Tetragonal Mo3WCo2Ni8Cu2 from first principles

This crystal was derived from W2CoPt4Cu (P4/mmm; itself made from FePt2Ni by substitution) by replacing Pt by Ni, then replacing 75% of the W by Mo in an ordered pattern.

How was it computed?
Structure relaxed by PBEsol in the program VASP. Relaxed separately: the machine-learned potential PET-OMat-S.

Computing times, on virtual CPUs of a shared Intel Xeon server
Method | k-points | One run
PBEsol (VASP) | 7×7×7 | not given
PET-OMat-S | n/a | under 1 s on 1 CPU
PBEsol+DMFT (w2dynamics) | 8×8×8 | 28 min on 16 CPUs
One run is the wall time to compute the 16-atom cell from scratch, at fixed geometry with those k-points, plus any analysis of its bands, orbitals and charges, which differs between methods. DMFT's k-points and times are for primitive cells, which can have fewer atoms, and one run covers its bands and all the iterations of its loop.

The density of states is a broadened average over interpolated bands, and can be 20% or more from the value at the Fermi level itself. The spins were started parallel, and another order may lie lower.

Where are the atoms?
data_Mo3WCo2Ni8Cu2
_symmetry_space_group_name_H-M 'I4/mmm'
_symmetry_Int_Tables_number 139
_cell_length_a 5.092
_cell_length_b 5.092
_cell_length_c 14.419
_cell_angle_alpha 90
_cell_angle_beta 90
_cell_angle_gamma 90
loop_
_atom_site_label
_atom_site_fract_x
_atom_site_fract_y
_atom_site_fract_z
Co1 0 0.5 0.25
Cu1 0 0.5 0
Mo1 0 0 0.2503
Mo2 0 0 0
W1 0 0 0.5
Ni1 0.251 0.251 0.1254

What does the calculation predict?
Formation energy (eV/atom): PBEsol gives 0.166, PET-OMat-S gives 0.171
Spin moment per atom (μB): PBEsol gives 0.31
Volume per atom (Å³): PBEsol gives 11.68, PET-OMat-S gives 12.05
Bulk modulus (GPa): PET-OMat-S gives 218
Density of states within 0.4 eV of E_F (states/eV per atom): PBEsol gives 1.47

It has no band gap in PBEsol, and the states at the Fermi level are mainly Ni d and Mo d. The force field EAM has no result, as it relaxes the crystal to another structure. Dynamical mean-field theory (PBEsol+DMFT in w2dynamics; U = 7.3 eV and J = 0.88 eV on Co d; U = 9.4 eV and J = 0.98 eV on Cu d; U = 3.2 eV and J = 0.53 eV on Mo d; U = 8.5 eV and J = 0.93 eV on Ni d) describes the paramagnet at 600 K. Such results depend on U and J. The paramagnet is a Fermi liquid. It has a mass enhancement of 1.4 and unscreened d moments of up to 0.9 μB.

What is known of its stability?
At 0 K, PET-OMat-S finds no imaginary vibration in a supercell of 64 atoms. In PBEsol it is unstable against its elements.